Relaxed structures: VO2

The outermost plane of O on both faces of a (100) film of VO2 was replaced by S or Se. The film has 12 atoms in its cell. They relaxed, at the in-plane lattice that an earlier step gave it.

A (100) film of VO2, about 9 Å thick, spin-polarized, relaxed in PBE:
12
Lattice="4.5841 0 0 0 2.8378 0 0 0 21.7078" pbc="T T F"
O 3.988 0 6.438
V 4.415 1.419 7.486
O 0.991 0 8.207
O 3.216 1.419 8.762
V 2.173 0 9.726
O 1.262 1.419 10.589
O 3.554 0 11.118
V 4.465 1.419 11.982
O 0.924 0 12.946
O 3.283 1.419 13.5
V 2.122 0 14.222
O 1.696 1.419 15.27

A (100) film of VO2, about 9 Å thick, with S for the outermost O, spin-polarized, relaxed in PBE:
12
Lattice="4.5841 0 0 0 2.8378 0 0 0 21.8306" pbc="T T F"
S 3.863 0 5.951
V 4.487 1.419 7.599
O 1.021 0 8.218
O 3.227 1.419 8.832
V 2.196 0 9.798
O 1.25 1.419 10.636
O 3.543 0 11.194
V 4.488 1.419 12.033
O 0.935 0 12.998
O 3.313 1.419 13.612
V 2.195 0 14.231
S 1.571 1.419 15.88

A (100) film of VO2, about 9 Å thick, with Se for the outermost O, spin-polarized, relaxed in PBE:
12
Lattice="4.5841 0 0 0 2.8378 0 0 0 21.8306" pbc="T T F"
Se 3.794 0 5.745
V 4.506 1.419 7.597
O 1.013 0 8.228
O 3.236 1.419 8.808
V 2.222 0 9.807
O 1.273 1.419 10.645
O 3.565 0 11.185
V 4.514 1.419 12.024
O 0.944 0 13.023
O 3.305 1.419 13.603
V 2.214 0 14.234
Se 1.502 1.419 16.086
